Tetragonal MoTaNbC3 from first principles

This crystal was built from TiTaNbC3 (I4mm; itself made from TaC by substitution) by replacing Ti by Mo.

Method
PBEsol: plane-wave DFT, gave the structure
MACE-MPA-0: machine-learned potential, relaxed for itself

Computing times, on virtual CPUs of a shared Intel Xeon (Granite Rapids) server
Method | k-points | One run
PBEsol | 12×12×12 | 64 s on 1 CPU
r2SCAN | 12×12×12 | 94 s on 1 CPU
MACE-MPA-0 | n/a | under 1 s on 1 CPU
One run is the wall time to compute the 6-atom cell from scratch, at fixed geometry with those k-points, plus any analysis of its bands, orbitals and charges, which differs between methods.

A machine-learned potential finds that this structure, once disturbed, distorts and gains at least 7 meV per atom. The formation energy's elemental references include diamond-cubic C. The plasma energy is the unscreened one, from the bands' slopes on the Fermi surface, which was sampled on a fine grid of its own, and not on the k-mesh. It is not the plasmon's energy, which is shifted by transitions between bands. Among metals that have been measured, Drude fits to optical data mostly come within 10% of such values for simple and noble metals. They are up to about 40% lower for transition metals and their compounds, and lower still for strongly correlated ones. The mean over directions is a root mean square, and can be far from the value in any one direction: here the values in the basal plane and along c differ by a factor of up to 1.9. Spin-orbit coupling can matter with Ta: in tests on metals with 5d elements, it lowered the plasma energy by 5% typically and 17% at most. The product ρλ of resistivity and mean free path follows from the Fermi surface alone, which was sampled on a fine grid of its own, and not on the k-mesh. It assumes one mean free path λ for all electrons, and gives neither ρ nor λ by itself. The smaller it is, the less resistivity a thin film's or wire's surfaces add. As a guide to real films it is rough: among metals that have been measured, fits to resistivity against thickness match it for some, and are larger for most, at times tenfold. The mean over directions is a harmonic one, and can be far from the value in any one direction: here the values in the basal plane and along c differ by a factor of up to 2.8. Spin-orbit coupling can matter with Ta: in tests on W and Pt, it raised ρλ by 10 to 25%.

Structure
{"space_group": "I4mm (No. 107)", "abc_angstrom": [3.117, 3.117, 13.234], "angles": [90, 90, 90], "sites": [["C", "2a", 0, 0, 0.1672], ["C", "2a", 0, 0, 0.8317], ["C", "2a", 0, 0, 0.5013], ["Mo", "2a", 0, 0, 0.3362], ["Nb", "2a", 0, 0, 0.9956], ["Ta", "2a", 0, 0, 0.6681]]}

Stability
At 0 K, PBEsol finds no imaginary vibration at the zone centre, though MACE-MPA-0 finds it unstable, with imaginary vibration in a supercell of 24 atoms (down to 80i cm⁻¹).

Properties
Property | PBEsol | MACE-MPA-0
Formation energy (eV/atom) | −0.417 | −0.383
Volume per atom (Å³) | 10.72 | 11.11
Drude plasma energy (mean over directions), in eV | 6.21 | n/a
Resistivity times mean free path, ρλ (mean over directions), in 10⁻¹⁶ Ω m² | 8.55 | n/a

It has no band gap in PBEsol, and the states at the Fermi level are mainly Mo d and Nb d.